Relaxed structures: Mg2C3

In Mg2C3, one Mg atom in 16 was replaced by Li, Na or Sr. All runs used one cell of 40 atoms, in which the atoms and the lattice relaxed.

Mg2C3 (Pnnm), relaxed in r2SCAN+D3(BJ)-ATM:
{"group": "Pnnm", "cell": {"a": 5.253, "b": 6.378, "c": 3.701}, "sites": [["C", "2a", 0, 0, 0], ["C", "4g", 0.2076, 0.1173, 0], ["Mg", "4g", 0.1085, 0.2911, 0.5]]}

Li substituting for Mg in Mg2C3 (Pnnm), 1 in 16, spin-polarized, relaxed in r2SCAN:
40
Lattice="-5.294 6.4732 0 -5.2728 -6.456 0 5.2834 -0.0086 7.3247" pbc="T T T"
Mg -2.047 -1.335 0
Mg -7.394 -1.237 0
C -9.501 -0.766 0
C -4.148 -0.764 0
C -10.554 0.016 0
C -5.243 -0.012 0
C -6.331 0.734 0
C -1.089 0.746 0
Mg -3.192 1.312 0
Li -8.462 1.354 0
C -6.837 -2.467 1.823
C -1.535 -2.5 1.834
Mg -4.72 -1.874 1.823
Mg -5.877 1.894 1.802
Mg -0.549 1.884 1.807
C -3.74 2.487 1.824
C -2.65 3.236 1.824
Mg -4.731 4.571 1.827
C -3.753 -3.93 1.892
C -2.651 -3.226 1.858
Mg -3.194 -5.128 3.666
Mg -2.085 -1.33 3.656
C -4.194 -0.732 3.663
C 1.089 -0.74 3.662
C -5.288 0.013 3.663
C -0.005 0.004 3.662
C -1.098 0.748 3.66
C -6.381 0.757 3.664
Mg -3.205 1.336 3.658
Mg -2.095 5.134 3.669
C -3.763 2.534 5.432
Mg -0.538 -4.58 5.518
C -2.64 -3.229 5.501
C -1.553 -2.476 5.502
Mg -4.72 -1.894 5.498
Mg 0.563 -1.882 5.502
Mg -0.594 1.885 5.523
C 1.543 2.478 5.5
C -2.661 3.238 5.467
C -1.546 3.964 5.49

Li substituting for Mg in Mg2C3 (Pnnm), 1 in 16, spin-polarized, relaxed in PBEsol:
40
Lattice="-5.2906 6.4728 0 -5.2745 -6.4598 0 5.2826 -0.0065 7.295" pbc="T T T"
Mg -2.046 -1.338 0
Mg -7.39 -1.238 0
C -9.493 -0.769 0
C -4.148 -0.769 0
C -10.552 0.014 0
C -5.246 -0.013 0
C -6.338 0.736 0
C -1.095 0.746 0
Mg -3.195 1.307 0
Li -8.464 1.353 0
C -2.651 -3.229 1.849
C -6.832 -2.468 1.813
C -1.534 -2.495 1.83
Mg -4.716 -1.886 1.817
Mg -5.878 1.901 1.793
Mg -0.548 1.889 1.798
C -3.743 2.483 1.815
C -2.648 3.235 1.814
Mg -4.729 4.566 1.819
C -3.754 -3.942 1.879
Mg -2.08 -1.329 3.641
C -4.189 -0.737 3.648
C 1.093 -0.744 3.647
C -5.286 0.011 3.648
C -0.004 0.005 3.647
C -6.382 0.76 3.649
C -1.1 0.753 3.646
Mg -3.207 1.335 3.645
Mg -3.199 -5.131 3.65
Mg -2.089 5.137 3.654
C -3.762 2.524 5.416
C -2.659 3.237 5.446
Mg -0.54 -4.577 5.497
C -2.64 -3.231 5.481
C -1.55 -2.475 5.482
Mg -4.721 -1.901 5.476
Mg 0.566 -1.892 5.479
Mg -0.596 1.894 5.502
C 1.54 2.477 5.48
C -1.542 3.971 5.466

Li substituting for Mg in Mg2C3 (Pnnm), 1 in 16, spin-polarized, relaxed in r2SCAN+D3(BJ)-ATM:
40
Lattice="-5.2823 6.4509 0 -5.262 -6.4344 0 5.2722 -0.0082 7.2868" pbc="T T T"
Mg -2.044 -1.329 0
Mg -7.376 -1.234 0
C -9.475 -0.759 0
C -4.138 -0.759 0
C -10.531 0.017 0
C -5.233 -0.01 0
C -6.323 0.732 0
C -1.092 0.742 0
Li -8.444 1.346 0
Mg -3.187 1.308 0
C -2.645 -3.217 1.844
C -6.819 -2.461 1.813
C -1.529 -2.492 1.824
Mg -4.709 -1.869 1.813
Mg -5.865 1.888 1.793
Mg -0.549 1.878 1.797
C -3.736 2.479 1.817
C -2.644 3.225 1.815
Mg -4.72 4.556 1.817
C -3.747 -3.919 1.875
Mg -3.189 -5.111 3.645
Mg -2.079 -1.326 3.637
C -4.182 -0.73 3.644
C 1.09 -0.738 3.643
C -5.277 0.012 3.644
C -0.004 0.004 3.643
C -1.098 0.745 3.641
C -6.37 0.753 3.646
Mg -3.199 1.331 3.642
Mg -2.089 5.117 3.65
C -3.757 2.523 5.411
C -2.655 3.226 5.443
Mg -0.539 -4.565 5.49
C -2.634 -3.218 5.472
C -1.546 -2.469 5.473
Mg -4.709 -1.887 5.47
Mg 0.563 -1.877 5.474
Mg -0.593 1.88 5.494
C 1.536 2.471 5.47
C -1.539 3.95 5.463

Na substituting for Mg in Mg2C3 (Pnnm), 1 in 16, spin-polarized, relaxed in r2SCAN:
40
Lattice="-5.3292 6.5102 0 -5.2758 -6.4668 0 5.3025 -0.0217 7.3853" pbc="T T T"
Mg -1.991 -1.366 0
Mg -7.432 -1.227 0
C -9.582 -0.837 0
C -4.093 -0.805 0
C -5.183 -0.049 0
C -6.265 0.704 0
C -1.032 0.786 0
Mg -3.17 1.3 0
Na -8.561 1.527 0
C -5.312 6.472 0
C -6.873 -2.441 1.838
Mg -5.88 1.892 1.812
C -3.746 2.485 1.812
C -2.669 3.253 1.826
C -1.526 -2.536 1.865
Mg -4.755 -1.833 1.854
Mg -0.575 1.915 1.868
Mg -4.759 4.57 1.861
C -2.67 -3.212 1.968
C -3.806 -3.849 2.084
Mg -3.219 1.342 3.646
Mg -3.192 -5.146 3.739
Mg -2.106 -1.334 3.686
C -4.219 -0.707 3.705
C 1.083 -0.729 3.68
C -5.32 0.029 3.699
C -0.017 0.007 3.687
C -1.117 0.744 3.698
C -6.419 0.765 3.687
Mg -2.133 5.154 3.699
C -3.833 2.64 5.302
C -2.697 3.277 5.417
Mg -0.548 -4.573 5.517
C -1.57 -2.463 5.547
Mg -4.732 -1.919 5.524
Mg 0.547 -1.855 5.531
C -1.553 3.952 5.521
C -2.642 -3.236 5.56
Mg -0.577 1.87 5.574
C 1.557 2.463 5.574

Na substituting for Mg in Mg2C3 (Pnnm), 1 in 16, spin-polarized, relaxed in PBEsol:
40
Lattice="-5.3309 6.5115 0 -5.2789 -6.4694 0 5.3049 -0.0211 7.3559" pbc="T T T"
Mg -1.99 -1.369 0
Mg -7.434 -1.224 0
C -9.582 -0.842 0
C -4.092 -0.811 0
C -5.185 -0.051 0
C -6.271 0.706 0
C -1.036 0.787 0
Mg -3.172 1.292 0
Na -8.565 1.525 0
C -5.313 6.472 0
C -6.873 -2.44 1.829
Mg -4.756 -1.838 1.848
Mg -5.884 1.898 1.804
C -3.751 2.483 1.801
C -2.67 3.254 1.816
C -1.525 -2.534 1.86
Mg -0.576 1.92 1.861
Mg -4.76 4.566 1.856
C -2.673 -3.212 1.965
C -3.813 -3.853 2.079
Mg -3.222 1.34 3.629
Mg -3.196 -5.151 3.726
Mg -2.105 -1.331 3.671
C -4.218 -0.71 3.691
C 1.087 -0.731 3.665
C -5.322 0.029 3.684
C -0.017 0.008 3.672
C -1.12 0.748 3.684
C -6.425 0.769 3.672
Mg -2.131 5.159 3.685
C -3.839 2.638 5.277
C -2.699 3.278 5.391
Mg -0.55 -4.571 5.495
C -2.644 -3.237 5.54
C -1.568 -2.461 5.527
Mg -4.734 -1.924 5.5
Mg 0.549 -1.859 5.508
C -1.55 3.956 5.495
Mg -0.579 1.877 5.552
C 1.554 2.462 5.555

Na substituting for Mg in Mg2C3 (Pnnm), 1 in 16, spin-polarized, relaxed in r2SCAN+D3(BJ)-ATM:
40
Lattice="-5.3177 6.4883 0 -5.2652 -6.4458 0 5.2915 -0.0213 7.3473" pbc="T T T"
Mg -1.986 -1.361 0
Mg -7.415 -1.224 0
C -9.557 -0.831 0
C -4.082 -0.801 0
C -5.173 -0.049 0
C -6.256 0.701 0
C -1.035 0.782 0
Mg -3.165 1.296 0
Na -8.543 1.519 0
C -5.3 6.452 0
C -6.855 -2.435 1.829
Mg -4.745 -1.828 1.844
Mg -5.869 1.887 1.803
C -3.741 2.477 1.802
C -2.663 3.242 1.816
C -1.52 -2.528 1.855
Mg -0.574 1.91 1.857
Mg -4.748 4.553 1.852
C -2.665 -3.201 1.956
C -3.801 -3.837 2.07
Mg -3.213 1.337 3.628
Mg -3.187 -5.13 3.719
Mg -2.101 -1.331 3.666
C -4.207 -0.705 3.686
C 1.084 -0.726 3.662
C -5.308 0.028 3.68
C -0.017 0.007 3.668
C -1.117 0.74 3.678
C -6.408 0.762 3.669
Mg -2.127 5.136 3.681
C -3.827 2.63 5.277
C -2.691 3.266 5.391
Mg -0.548 -4.557 5.49
C -2.637 -3.225 5.531
C -1.564 -2.456 5.519
Mg -4.721 -1.914 5.495
Mg 0.546 -1.849 5.503
Mg -0.577 1.866 5.544
C 1.55 2.456 5.545
C -1.547 3.939 5.493

Sr substituting for Mg in Mg2C3 (Pnnm), 1 in 16, relaxed in r2SCAN:
40
Lattice="-5.349 6.4787 0 -5.2596 -6.4063 0 5.3043 -0.0362 7.5725" pbc="T T T"
Mg -1.935 -1.386 0
Mg -7.4 -1.311 0
C -9.578 -0.846 0
C -4.054 -0.844 0
C -5.14 -0.089 0
C -6.226 0.67 0
C -0.939 0.857 0
Mg -3.149 1.319 0
Sr -8.563 1.715 0
C -5.317 6.419 0
C -3.737 2.435 1.826
C -1.523 -2.545 1.892
C -6.886 -2.379 1.906
Mg -4.779 -1.762 1.947
Mg -5.833 1.854 1.882
C -2.682 3.23 1.867
Mg -4.762 4.536 1.919
Mg -0.628 1.933 2.001
C -2.687 -3.153 2.12
C -3.845 -3.75 2.281
C 1.069 -0.718 3.749
Mg -3.238 1.357 3.695
Mg -2.117 -1.347 3.777
C -4.236 -0.682 3.823
C -5.341 0.046 3.802
C -0.037 0.01 3.77
C -1.143 0.739 3.803
C -6.448 0.775 3.77
Mg -2.162 5.096 3.796
Mg -3.193 -5.085 3.877
C -3.889 2.692 5.292
C -2.732 3.29 5.452
Mg -0.583 -4.51 5.571
Mg 0.526 -1.798 5.626
C -2.637 -3.213 5.706
C -1.581 -2.415 5.666
Mg -4.717 -1.907 5.654
Mg -0.529 1.818 5.691
C 1.567 2.399 5.746
C -1.568 3.897 5.68

Sr substituting for Mg in Mg2C3 (Pnnm), 1 in 16, relaxed in PBEsol:
40
Lattice="-5.348 6.4695 0 -5.2601 -6.3984 0 5.3041 -0.0356 7.5451" pbc="T T T"
Mg -1.936 -1.383 0
Mg -7.397 -1.307 0
C -9.566 -0.844 0
C -4.054 -0.842 0
C -5.145 -0.084 0
C -6.237 0.674 0
C -0.941 0.859 0
Mg -3.148 1.314 0
Sr -8.566 1.7 0
C -5.313 6.411 0
C -3.742 2.429 1.819
C -1.52 -2.537 1.884
C -6.881 -2.373 1.901
Mg -4.776 -1.762 1.937
Mg -5.839 1.855 1.873
C -2.682 3.226 1.861
Mg -4.758 4.528 1.913
Mg -0.629 1.93 1.991
C -2.687 -3.151 2.106
C -3.848 -3.754 2.262
C 1.073 -0.723 3.737
Mg -3.239 1.352 3.682
Mg -2.114 -1.343 3.761
C -4.231 -0.687 3.808
C -5.34 0.045 3.788
C -0.036 0.009 3.757
C -1.146 0.742 3.79
C -6.45 0.778 3.756
Mg -2.158 5.091 3.784
Mg -3.195 -5.082 3.864
C -3.892 2.679 5.283
C -2.731 3.283 5.439
Mg -0.585 -4.504 5.554
C -1.577 -2.408 5.645
Mg -4.714 -1.906 5.632
Mg 0.528 -1.797 5.608
C -2.638 -3.208 5.685
Mg -0.535 1.82 5.672
C 1.562 2.394 5.726
C -1.564 3.897 5.661

Sr substituting for Mg in Mg2C3 (Pnnm), 1 in 16, relaxed in r2SCAN+D3(BJ)-ATM:
40
Lattice="-5.339 6.454 0 -5.2482 -6.3806 0 5.2936 -0.0367 7.5389" pbc="T T T"
Mg -1.927 -1.379 0
Mg -7.385 -1.305 0
C -9.554 -0.84 0
C -4.041 -0.841 0
C -5.128 -0.09 0
C -6.215 0.666 0
C -0.94 0.854 0
Mg -3.143 1.313 0
Sr -8.545 1.713 0
C -5.306 6.396 0
C -3.734 2.426 1.816
C -1.517 -2.537 1.884
C -6.869 -2.368 1.898
Mg -4.769 -1.751 1.938
Mg -5.824 1.847 1.874
C -2.677 3.217 1.857
Mg -4.751 4.518 1.911
Mg -0.628 1.925 1.992
C -2.682 -3.14 2.114
C -3.84 -3.734 2.274
C 1.069 -0.715 3.732
Mg -3.232 1.352 3.677
Mg -2.112 -1.342 3.759
C -4.224 -0.678 3.807
C -5.331 0.046 3.787
C -0.037 0.009 3.752
C -1.145 0.735 3.786
C -6.438 0.772 3.753
Mg -2.158 5.075 3.78
Mg -3.186 -5.065 3.862
C -3.885 2.684 5.265
C -2.727 3.278 5.425
Mg -0.582 -4.492 5.547
C -1.575 -2.405 5.641
Mg -4.705 -1.9 5.628
Mg 0.524 -1.788 5.601
C -2.632 -3.2 5.682
Mg -0.53 1.81 5.665
C 1.56 2.389 5.723
C -1.563 3.881 5.655
